Relaxed structures: V2RhGa

Films of V2RhGa with (100) faces were cut to different thicknesses. Each has the bulk's composition, and bare surfaces. Indices refer to the conventional cell of the ordered crystal (I4/mmm). On the tetragonal axes of the simpler crystal in which V and Ga aren't told apart, (100) is of the type {110}. The in-plane lattice was held at the bulk's, and all atoms relaxed.

V2RhGa (I4/mmm), relaxed in PBEsol:
{"group": "I4/mmm", "cell": {"a": 4.11, "c": 12.494}, "sites": [["Ga", "4e", 0, 0, 0.3697], ["Rh", "4d", 0, 0.5, 0.25], ["V", "4c", 0, 0.5, 0], ["V", "4e", 0, 0, 0.118]]}

The (100) surface of V2RhGa (I4/mmm), 4.1 Å film, relaxed in r2SCAN:
16
Lattice="12.5932 0 0 0 4.1275 0 0 0 15.0549" pbc="T T F"
Ga 1.978 2.064 6.138
Ga 10.616 2.064 6.138
V 0 0 6.318
Rh 3.364 0 6.53
Rh 9.229 0 6.53
V 4.84 2.064 6.892
V 7.753 2.064 6.892
V 6.297 0 7.204
V 0 2.064 7.851
V 1.456 0 8.162
V 11.137 0 8.162
Rh 2.933 2.064 8.525
Rh 9.661 2.064 8.525
V 6.297 2.064 8.736
Ga 4.319 0 8.917
Ga 8.274 0 8.917

The (100) surface of V2RhGa (I4/mmm), 4.1 Å film, relaxed in PBEsol:
16
Lattice="12.4936 0 0 0 4.1098 0 0 0 15.0549" pbc="T T F"
Ga 1.959 2.055 6.126
Ga 10.535 2.055 6.126
V 0 0 6.332
Rh 3.344 0 6.539
Rh 9.15 0 6.539
V 4.802 2.055 6.885
V 7.692 2.055 6.885
V 6.247 0 7.208
V 0 2.055 7.847
V 1.445 0 8.17
V 11.049 0 8.17
Rh 2.903 2.055 8.516
Rh 9.591 2.055 8.516
V 6.247 2.055 8.723
Ga 4.288 0 8.929
Ga 8.206 0 8.929

The (100) surface of V2RhGa (I4/mmm), 6.2 Å film, relaxed in r2SCAN:
24
Lattice="12.5932 0 0 0 4.1275 0 0 0 17.1098" pbc="T T F"
Ga 1.753 2.064 6.383
Ga 10.84 2.064 6.383
V 6.297 0 6.463
V 0 0 6.631
Rh 3.168 0 6.564
Rh 9.426 0 6.564
V 4.802 2.064 6.573
V 7.791 2.064 6.573
V 1.491 0 8.555
Ga 4.704 0 8.555
Ga 7.889 0 8.555
V 11.102 0 8.555
V 0 2.064 8.555
Rh 3.169 2.064 8.555
V 6.297 2.064 8.555
Rh 9.424 2.064 8.555
V 0 0 10.479
Rh 3.168 0 10.546
Rh 9.426 0 10.546
V 4.802 2.064 10.537
V 7.791 2.064 10.537
V 6.297 0 10.647
Ga 1.753 2.064 10.726
Ga 10.84 2.064 10.726

The (100) surface of V2RhGa (I4/mmm), 6.2 Å film, relaxed in PBEsol:
24
Lattice="12.4936 0 0 0 4.1098 0 0 0 17.1098" pbc="T T F"
Ga 1.735 2.055 6.379
Ga 10.759 2.055 6.379
V 6.247 0 6.472
V 0 0 6.635
Rh 3.145 0 6.576
Rh 9.349 0 6.576
V 4.773 2.055 6.581
V 7.72 2.055 6.581
V 1.467 0 8.555
Ga 4.673 0 8.555
Ga 7.821 0 8.555
V 11.027 0 8.555
V 0 2.055 8.555
Rh 3.135 2.055 8.555
V 6.247 2.055 8.555
Rh 9.359 2.055 8.555
V 0 0 10.475
Rh 3.145 0 10.534
Rh 9.349 0 10.534
V 4.773 2.055 10.529
V 7.72 2.055 10.529
V 6.247 0 10.638
Ga 1.735 2.055 10.731
Ga 10.759 2.055 10.731

The (100) surface of V2RhGa (I4/mmm), 8.2 Å film, relaxed in r2SCAN:
32
Lattice="12.5932 0 0 0 4.1275 0 0 0 19.1648" pbc="T T F"
Ga 1.86 2.064 6.342
Ga 10.733 2.064 6.342
V 6.297 0 6.517
V 0 0 6.602
Rh 3.252 0 6.551
Rh 9.341 0 6.551
V 4.84 2.064 6.625
V 7.753 2.064 6.625
V 0 2.064 8.333
V 1.515 0 8.447
V 11.079 0 8.447
Ga 4.716 0 8.621
Ga 7.877 0 8.621
Rh 3.177 2.064 8.569
V 6.297 2.064 8.619
Rh 9.417 2.064 8.569
V 0 0 10.546
Ga 1.581 2.064 10.544
Ga 11.013 2.064 10.544
Rh 3.12 0 10.596
Rh 9.473 0 10.596
V 4.782 2.064 10.718
V 7.811 2.064 10.718
V 6.297 0 10.832
V 1.457 0 12.54
V 11.137 0 12.54
V 0 2.064 12.648
Rh 3.045 2.064 12.614
V 6.297 2.064 12.563
Rh 9.548 2.064 12.614
Ga 4.437 0 12.822
Ga 8.157 0 12.822

The (100) surface of V2RhGa (I4/mmm), 8.2 Å film, relaxed in PBEsol:
32
Lattice="12.4936 0 0 0 4.1098 0 0 0 19.1648" pbc="T T F"
Ga 1.845 2.055 6.346
Ga 10.648 2.055 6.346
V 6.247 0 6.534
V 0 0 6.607
Rh 3.242 0 6.571
Rh 9.252 0 6.571
V 4.811 2.055 6.627
V 7.683 2.055 6.627
V 0 2.055 8.334
V 1.49 0 8.454
V 11.004 0 8.454
Ga 4.685 0 8.634
Ga 7.808 0 8.634
Rh 3.154 2.055 8.571
V 6.247 2.055 8.627
Rh 9.339 2.055 8.571
V 0 0 10.538
Ga 1.562 2.055 10.531
Ga 10.932 2.055 10.531
Rh 3.092 0 10.594
Rh 9.401 0 10.594
V 4.757 2.055 10.711
V 7.736 2.055 10.711
V 6.247 0 10.83
V 1.436 0 12.538
V 11.058 0 12.538
V 0 2.055 12.63
Rh 3.005 2.055 12.594
V 6.247 2.055 12.558
Rh 9.489 2.055 12.594
Ga 4.402 0 12.819
Ga 8.092 0 12.819

The (100) surface of V2RhGa (I4/mmm), 10.3 Å film, relaxed in r2SCAN:
40
Lattice="12.5932 0 0 0 4.1275 0 0 0 21.2197" pbc="T T F"
Ga 1.808 2.064 6.348
Ga 10.786 2.064 6.348
Rh 3.192 0 6.545
V 6.297 0 6.535
Rh 9.401 0 6.545
V 0 0 6.625
V 4.811 2.064 6.587
V 7.782 2.064 6.587
V 0 2.064 8.408
V 1.493 0 8.497
V 11.1 0 8.497
Ga 4.653 0 8.576
Ga 7.941 0 8.576
Rh 3.137 2.064 8.57
V 6.297 2.064 8.562
Rh 9.456 2.064 8.57
V 0 0 10.61
Rh 3.11 0 10.61
V 6.297 0 10.61
Rh 9.484 0 10.61
Ga 1.571 2.064 10.61
V 4.783 2.064 10.61
V 7.81 2.064 10.61
Ga 11.022 2.064 10.61
Ga 4.653 0 12.644
Ga 7.941 0 12.644
V 1.493 0 12.722
V 11.1 0 12.722
Rh 3.137 2.064 12.65
V 6.297 2.064 12.657
Rh 9.456 2.064 12.65
V 0 2.064 12.812
V 0 0 14.594
V 4.811 2.064 14.633
V 7.782 2.064 14.633
Rh 3.192 0 14.675
V 6.297 0 14.685
Rh 9.401 0 14.675
Ga 1.808 2.064 14.872
Ga 10.786 2.064 14.872

The (100) surface of V2RhGa (I4/mmm), 10.3 Å film, relaxed in PBEsol:
40
Lattice="12.4936 0 0 0 4.1098 0 0 0 21.2197" pbc="T T F"
Ga 1.791 2.055 6.352
Ga 10.702 2.055 6.352
V 0 0 6.633
Rh 3.179 0 6.563
V 6.247 0 6.561
Rh 9.315 0 6.563
V 4.787 2.055 6.603
V 7.707 2.055 6.603
V 0 2.055 8.415
V 1.469 0 8.501
V 11.025 0 8.501
Ga 4.616 0 8.593
Ga 7.878 0 8.593
Rh 3.103 2.055 8.577
V 6.247 2.055 8.576
Rh 9.39 2.055 8.577
V 0 0 10.61
Rh 3.073 0 10.61
V 6.247 0 10.61
Rh 9.421 0 10.61
Ga 1.553 2.055 10.61
V 4.758 2.055 10.61
V 7.736 2.055 10.61
Ga 10.94 2.055 10.61
Ga 4.616 0 12.627
Ga 7.878 0 12.627
Rh 3.103 2.055 12.643
V 6.247 2.055 12.644
Rh 9.39 2.055 12.643
V 1.469 0 12.719
V 11.025 0 12.719
V 0 2.055 12.805
V 0 0 14.586
V 4.787 2.055 14.616
V 7.707 2.055 14.616
Rh 3.179 0 14.656
V 6.247 0 14.658
Rh 9.315 0 14.656
Ga 1.791 2.055 14.867
Ga 10.702 2.055 14.867
